Computed properties of URe2 (Fd-3m)

URe2 was modelled from UMn2 (Fd-3m) by replacing Mn by Co, then replacing Co by Re.

PBEsol: plane-wave DFT (our DFT code), gave the structure
HSE06: hybrid DFT (our DFT code), relaxed for itself

Computing times, on virtual CPUs of a shared AMD EPYC server
Method | k-points | One run
PBEsol (our DFT code) | 10×10×10 | 1.9 min on 1 CPU
r2SCAN (our DFT code) | 10×10×10 | 92 s on 2 CPUs
HSE06 (our DFT code) | 8×8×8 | 3.6 min on 16 CPUs
One run is the wall time to compute the 6-atom cell from scratch, at fixed geometry with those k-points, plus any analysis of its bands, orbitals and charges, which differs between methods.

A machine-learned potential finds that this structure, once disturbed, distorts and gains at least 41 meV per atom. In compounds of U, Np and Pu the orbital moment opposes the spin and is usually the larger, so a spin moment doesn't compare with a measured moment. Several 5f metals to which DFT gives moments, such as δ-Pu and UAl2, really have no magnetic order. Spin-orbit coupling is strong in a 5f shell, and a method leaves it out unless its name or settings say otherwise. Spin-orbit coupling splits 5f bands by about 1 eV, so the gaps, masses and densities of states of a method without it are rough. PBEsol: Without a Hubbard U, the 5f levels lie too near the Fermi level, and PBEsol's volumes for magnetic 5f compounds are typically 4 to 5% below the measured ones. HSE06: A partly filled 5f shell can settle in one of several states, which need not be the lowest, nor the same in every cell. HSE06 tends to make a metal's bands too wide and its moments too large, so a GGA is often nearer to measurement. The density of states is a broadened average over interpolated bands, and can be 20% or more from the value at the Fermi level itself. The spins were started parallel, and another order may lie lower.

Cubic, Fd-3m (No. 227, origin choice 1), with a = 7.512 Å
Re 16d (0.125, 0.125, 0.625)
U 8a (0, 0, 0)

Method | Formation energy (eV/atom) | Spin moment per atom (μB) | Volume per atom (Å³) | Density of states at E_F (states/eV per atom)
PBEsol | 0.154 | 0.22 | 17.66 | 2.14
HSE06 | n/a | 0.48 | n/a | 1.04

It has no band gap in PBEsol, and the states at the Fermi level are mainly U f and Re d. It has none in HSE06 either. AM05+SOC in the program VASP disagrees on the spin moment per atom, giving 0.02 μB.

At 0 K, PBEsol finds it unstable against strain. In PBEsol it is unstable against its elements.